Crystal record: W3NbMo2Pt2 (I212121)

W3NbMo2Pt2 was derived from W3Mo3Pt2 (P-4m2; itself made from Mo3Pt by substitution) by replacing 33.3% of the Mo by Nb in an ordered pattern.

Method
The geometry is from PBEsol (Quantum ESPRESSO, 50 Ry cutoff) under symmetry constraints. Values from the machine-learned potential PET-OMAD-S follow a separate relaxation.

Computing times, on virtual CPUs of a shared Intel Xeon server
Method | k-points | One run
PBEsol (Quantum ESPRESSO) | 6×6×6 | 9.8 min on 16 CPUs
r2SCAN (VASP) | 6×6×6 | not given
PET-OMAD-S | n/a | under 1 s on 1 CPU
One run is the wall time to compute the 16-atom cell from scratch, at fixed geometry with those k-points, plus any analysis of its bands, orbitals and charges, which differs between methods.

The density of states is a broadened average over interpolated bands, and can be 20% or more from the value at the Fermi level itself.

Structure
The crystal is orthorhombic, I212121 (No. 24), with a = 5.629 Å, b = 5.629 Å, c = 15.645 Å. Its sites are Nb 4c (0, 1/4, 0.8756); Mo 4c (0, 1/4, 0.3752), 4b (1/4, 0.987, 0); W 4a (0.237, 0, 1/4), 4c (0, 1/4, 0.6260), 4c (0, 1/4, 0.1237); Pt 4a (0.747, 0, 1/4), 4b (1/4, 0.497, 0).

Properties
Method | Formation energy (eV/atom) | Volume per atom (Å³) | Bulk modulus (GPa) | Density of states within 0.4 eV of E_F (states/eV per atom)
PBEsol | −0.086 | 15.49 | n/a | 0.87
PET-OMAD-S | −0.069 | 15.52 | 263 | n/a

It has no band gap in PBEsol, and the states at the Fermi level are mainly W d and Mo d.

Stability
At 0 K, PET-OMAD-S finds it unstable, with imaginary vibration in a supercell of 64 atoms (down to 43i cm⁻¹).